Relaxed structures: Ti2Ni2Al

In Ti2Ni2Al, one Ni atom in 12 was replaced by Co, Cu or Ag. All runs used one cell of 30 atoms, in which the atoms and the lattice relaxed.

Co substituting for Ni in Ti2Ni2Al (P4/mbm), 1 in 12, relaxed in r2SCAN:
{"group": "Amm2", "cell": {"a": 9.037, "b": 9.561, "c": 9.554}, "sites": [["Al", "4d", 0, 0.2495, 0.2497], ["Al", "8f", 0.3337, 0.2494, 0.2494], ["Co", "2a", 0, 0, 0.8717], ["Ni", "2a", 0, 0, 0.1312], ["Ni", "4c", 0.3353, 0, 0.1288], ["Ni", "4c", 0.3362, 0, 0.8716], ["Ni", "4d", 0, 0.1284, 0.5006], ["Ni", "8f", 0.329, 0.1285, 0.5004], ["Ti", "2b", 0.5, 0, 0.3331], ["Ti", "2b", 0.5, 0, 0.6672], ["Ti", "4c", 0.1642, 0, 0.6741], ["Ti", "4c", 0.1665, 0, 0.3304], ["Ti", "4e", 0.5, 0.1721, 0], ["Ti", "8f", 0.1647, 0.1671, 0.9967]]}

Co substituting for Ni in Ti2Ni2Al (P4/mbm), 1 in 12, relaxed in PBEsol:
{"group": "Amm2", "cell": {"a": 8.998, "b": 9.517, "c": 9.51}, "sites": [["Al", "4d", 0, 0.2494, 0.2496], ["Al", "8f", 0.3337, 0.2494, 0.2494], ["Co", "2a", 0, 0, 0.872], ["Ni", "2a", 0, 0, 0.1308], ["Ni", "4c", 0.3364, 0, 0.1287], ["Ni", "4c", 0.3381, 0, 0.8718], ["Ni", "4d", 0, 0.1283, 0.5006], ["Ni", "8f", 0.3277, 0.1283, 0.5005], ["Ti", "2b", 0.5, 0, 0.3341], ["Ti", "2b", 0.5, 0, 0.6663], ["Ti", "4c", 0.1642, 0, 0.6749], ["Ti", "4c", 0.1664, 0, 0.3301], ["Ti", "4e", 0.5, 0.173, 0.0002], ["Ti", "8f", 0.1648, 0.1665, 0.9963]]}

Cu substituting for Ni in Ti2Ni2Al (P4/mbm), 1 in 12, relaxed in r2SCAN:
{"group": "Amm2", "cell": {"a": 9.156, "b": 9.518, "c": 9.539}, "sites": [["Al", "4d", 0, 0.2499, 0.2499], ["Al", "8f", 0.3334, 0.2492, 0.751], ["Cu", "2a", 0, 0, 0.8707], ["Ni", "2a", 0, 0, 0.1271], ["Ni", "4c", 0.3264, 0, 0.1286], ["Ni", "4c", 0.3288, 0, 0.8712], ["Ni", "4d", 0, 0.1288, 0.4996], ["Ni", "8f", 0.3405, 0.1289, 0.4992], ["Ti", "2b", 0.5, 0, 0.3245], ["Ti", "2b", 0.5, 0, 0.6724], ["Ti", "4c", 0.167, 0, 0.3317], ["Ti", "4c", 0.1711, 0, 0.6624], ["Ti", "4e", 0.5, 0.1652, 0.0015], ["Ti", "8f", 0.1693, 0.1735, 0.0037]]}

Cu substituting for Ni in Ti2Ni2Al (P4/mbm), 1 in 12, relaxed in PBEsol:
{"group": "Amm2", "cell": {"a": 9.112, "b": 9.476, "c": 9.496}, "sites": [["Al", "4d", 0, 0.2499, 0.25], ["Al", "8f", 0.3333, 0.2492, 0.7509], ["Cu", "2a", 0, 0, 0.8708], ["Ni", "2a", 0, 0, 0.1272], ["Ni", "4c", 0.3255, 0, 0.1283], ["Ni", "4c", 0.326, 0, 0.8714], ["Ni", "4d", 0, 0.1284, 0.4995], ["Ni", "8f", 0.3419, 0.1288, 0.4992], ["Ti", "2b", 0.5, 0, 0.3237], ["Ti", "2b", 0.5, 0, 0.6742], ["Ti", "4c", 0.1671, 0, 0.3321], ["Ti", "4c", 0.171, 0, 0.6617], ["Ti", "4e", 0.5, 0.1641, 0.001], ["Ti", "8f", 0.1691, 0.1741, 0.0039]]}

Ag substituting for Ni in Ti2Ni2Al (P4/mbm), 1 in 12, relaxed in r2SCAN:
{"group": "Amm2", "cell": {"a": 9.21, "b": 9.541, "c": 9.6}, "sites": [["Ag", "2a", 0, 0, 0.8683], ["Al", "4d", 0, 0.2451, 0.2482], ["Al", "8f", 0.3354, 0.2487, 0.7522], ["Ni", "2a", 0, 0, 0.1338], ["Ni", "4c", 0.3129, 0, 0.8711], ["Ni", "4c", 0.3191, 0, 0.1276], ["Ni", "4d", 0, 0.1281, 0.4987], ["Ni", "8f", 0.3509, 0.1289, 0.4987], ["Ti", "2b", 0.5, 0, 0.3173], ["Ti", "2b", 0.5, 0, 0.6826], ["Ti", "4c", 0.1688, 0, 0.333], ["Ti", "4c", 0.1781, 0, 0.6506], ["Ti", "4e", 0.5, 0.1585, 0.9999], ["Ti", "8f", 0.173, 0.1811, 0.009]]}

Ag substituting for Ni in Ti2Ni2Al (P4/mbm), 1 in 12, relaxed in PBEsol:
{"group": "Amm2", "cell": {"a": 9.158, "b": 9.5, "c": 9.562}, "sites": [["Ag", "2a", 0, 0, 0.8685], ["Al", "4d", 0, 0.2455, 0.2485], ["Al", "8f", 0.3352, 0.2487, 0.7521], ["Ni", "2a", 0, 0, 0.1338], ["Ni", "4c", 0.3113, 0, 0.8714], ["Ni", "4c", 0.3195, 0, 0.1274], ["Ni", "4d", 0, 0.1277, 0.4985], ["Ni", "8f", 0.3516, 0.1287, 0.4987], ["Ti", "2b", 0.5, 0, 0.3169], ["Ti", "2b", 0.5, 0, 0.6838], ["Ti", "4c", 0.1691, 0, 0.3332], ["Ti", "4c", 0.178, 0, 0.6503], ["Ti", "4e", 0.5, 0.1578, 0.9989], ["Ti", "8f", 0.1728, 0.1814, 0.0093]]}
